Relaxed structures: CaV2O6

The amount of Re in CaV2O6 was varied, by putting it in place of one V atom in cells of 27 and 18 atoms. In each cell the atoms and the lattice relaxed.

Re substituting for V in CaV2O6 (C2/m), 25% Re, spin-polarized, relaxed in r2SCAN:
18
Lattice="5.1429 1.8586 0.0206 -0.0003 7.4352 -0.0014 -1.7319 -3.7188 6.883" pbc="T T T"
Ca 0.048 7.417 0.044
Ca 5.088 5.594 0.07
O 1.226 5.529 0.847
O 1.185 1.904 0.859
O 3.733 1.856 1.879
O 3.749 5.58 1.925
V 2.146 1.921 2.245
V 2.154 5.512 2.256
O 1.794 0.001 2.708
O 1.884 3.715 2.776
O 1.572 1.86 4.187
O 1.56 5.572 4.177
Re 1.202 -0.002 4.543
V 1.296 3.718 4.672
O -0.47 -0.003 4.925
O -0.278 3.72 5.082
O 2.265 -0.014 5.986
O 2.274 3.731 6.052

Re substituting for V in CaV2O6 (C2/m), 25% Re, spin-polarized, relaxed in PBEsol:
18
Lattice="5.3208 1.8499 0.1121 -0.001 7.4021 -0.0002 -1.6697 -3.701 6.9209" pbc="T T T"
Ca 0.033 7.381 0.03
Ca 5.282 5.572 0.159
O 1.095 1.879 0.97
O 1.108 5.524 0.977
O 3.712 1.867 1.78
O 3.72 5.532 1.814
V 2.159 1.912 2.277
V 2.162 5.483 2.293
O 1.893 0.001 2.782
O 1.928 3.697 2.826
O 1.747 1.861 4.253
O 1.756 5.543 4.255
Re 1.44 0.002 4.651
V 1.523 3.704 4.775
O -0.221 -0.009 5.119
O -0.016 3.709 5.312
O 2.588 -0.003 6.028
O 2.613 3.705 6.074
